Relaxed structures: HfZrZn4

One point defect at a time was put into HfZrZn4: Zn vacancy; Zr vacancy; Zn-on-Zr antisite. The perfect cell has 24 atoms. Its lattice was held, and the atoms relaxed.

HfZrZn4 (F-43m), relaxed in PBEsol (Quantum ESPRESSO):
{"group": "F-43m", "cell": {"a": 7.247}, "sites": [["Hf", "4a", 0, 0, 0], ["Zn", "16e", 0.125, 0.125, 0.625], ["Zr", "4c", 0.25, 0.25, 0.25]]}

A neutral Zn vacancy in HfZrZn4 (F-43m), 24-atom cell, relaxed in r2SCAN (our DFT code):
{"group": "R3m", "cell": {"a": 10.34, "c": 12.664}, "sites": [["Hf", "3a", 0, 0, 0], ["Hf", "9b", 0.1691, 0.3382, 0.3322], ["Zn", "9b", 0.0822, 0.1645, 0.5379], ["Zn", "9b", 0.1641, 0.082, 0.2119], ["Zn", "9b", 0.1667, 0.3334, 0.7083], ["Zn", "18c", 0.0823, 0.4156, 0.5417], ["Zr", "3a", 0, 0, 0.7512], ["Zr", "9b", 0.0015, 0.5008, 0.7508]]}

A neutral Zn vacancy in HfZrZn4 (F-43m), 24-atom cell, relaxed in PBEsol (Quantum ESPRESSO):
{"group": "R3m", "cell": {"a": 10.248, "c": 12.552}, "sites": [["Hf", "3a", 0, 0, 0.0005], ["Hf", "9b", 0.1691, 0.3382, 0.3325], ["Zn", "9b", 0.0002, 0.5001, 0.375], ["Zn", "9b", 0.0821, 0.1641, 0.5365], ["Zn", "9b", 0.1641, 0.082, 0.2134], ["Zn", "18c", 0.0823, 0.4156, 0.5416], ["Zr", "3a", 0, 0, 0.7504], ["Zr", "9b", 0.0029, 0.5015, 0.7507]]}

A neutral Zr vacancy in HfZrZn4 (F-43m), 24-atom cell, relaxed in r2SCAN (our DFT code):
{"group": "P-43m", "cell": {"a": 7.312}, "sites": [["Hf", "4e", 0.2661, 0.2661, 0.2661], ["Zn", "4e", 0.1241, 0.1241, 0.8759], ["Zn", "12i", 0.1214, 0.3729, 0.6271], ["Zr", "3d", 0, 0, 0.5]]}

A neutral Zr vacancy in HfZrZn4 (F-43m), 24-atom cell, relaxed in PBEsol (Quantum ESPRESSO):
{"group": "P-43m", "cell": {"a": 7.247}, "sites": [["Hf", "4e", 0.2657, 0.2657, 0.2657], ["Zn", "4e", 0.1241, 0.1241, 0.8759], ["Zn", "12i", 0.1218, 0.3729, 0.6271], ["Zr", "3d", 0, 0, 0.5]]}

A neutral Zn-on-Zr antisite in HfZrZn4 (F-43m), 24-atom cell, relaxed in r2SCAN (our DFT code):
{"group": "P-43m", "cell": {"a": 7.312}, "sites": [["Hf", "4e", 0.2597, 0.2597, 0.2597], ["Zn", "1b", 0.5, 0.5, 0.5], ["Zn", "4e", 0.1243, 0.1243, 0.8757], ["Zn", "12i", 0.1201, 0.3725, 0.6275], ["Zr", "3d", 0, 0, 0.5]]}

A neutral Zn-on-Zr antisite in HfZrZn4 (F-43m), 24-atom cell, relaxed in PBEsol (Quantum ESPRESSO):
{"group": "P-43m", "cell": {"a": 7.247}, "sites": [["Hf", "4e", 0.2592, 0.2592, 0.2592], ["Zn", "1b", 0.5, 0.5, 0.5], ["Zn", "4e", 0.1243, 0.1243, 0.8757], ["Zn", "12i", 0.1204, 0.3726, 0.6274], ["Zr", "3d", 0, 0, 0.5]]}
